Relaxed structures: Mn2SeTe

Films of Mn2SeTe with (11-20) faces were cut to different thicknesses. Each has the bulk's composition, and bare surfaces. Indices refer to the conventional cell of the ordered crystal (R3m). The in-plane lattice was held at the bulk's, and all atoms relaxed.

The (11-20) surface of Mn2SeTe (R3m), 4.2 Å film, spin-polarized, not the ground state, relaxed in PBEsol:
8
Lattice="7.4082 0.0014 0 -2.4093 6.9074 0 0 0 15.1128" pbc="T T F"
Te 3.978 2.406 6.139
Se -0.985 5.931 6.415
Mn 3.46 0.072 7.305
Mn 5.999 3.683 7.32
Mn 7.204 0.229 7.792
Mn 2.256 3.526 7.808
Se 0.22 2.477 8.697
Te 2.773 5.86 8.974

The (11-20) surface of Mn2SeTe (R3m), 6.3 Å film, spin-polarized, not the ground state, relaxed in PBEsol:
12
Lattice="7.4082 0.0014 0 -2.4093 6.9074 0 0 0 17.2256" pbc="T T F"
Te 3.766 2.583 6.227
Se -1.16 6.023 6.422
Mn 6.045 3.667 6.991
Mn 3.318 0.158 7.164
Se 0.14 2.527 8.613
Mn 2.63 3.045 8.613
Te 2.803 5.85 8.613
Mn -1.972 6.897 8.613
Mn 3.318 0.158 10.062
Mn 6.045 3.667 10.235
Se -1.16 6.023 10.803
Te 3.766 2.583 10.999

The (11-20) surface of Mn2SeTe (R3m), 8.5 Å film, spin-polarized, not the ground state, relaxed in PBEsol:
16
Lattice="7.4082 0.0014 0 -2.4093 6.9074 0 0 0 19.3384" pbc="T T F"
Te 3.757 2.596 6.088
Se -1.155 6.009 6.478
Mn 3.355 0.188 7.108
Mn 5.904 3.688 7.219
Mn 2.54 3.26 8.364
Mn -2.164 6.897 8.548
Se 0.147 2.52 8.678
Te 2.702 5.931 8.748
Te 3.907 2.477 10.59
Se -1.057 5.974 10.661
Mn -0.959 3.443 10.791
Mn 1.335 6.713 10.975
Mn 7.109 0.234 12.12
Mn 2.15 3.642 12.23
Se 0.05 2.555 12.861
Te 2.552 6.05 13.25
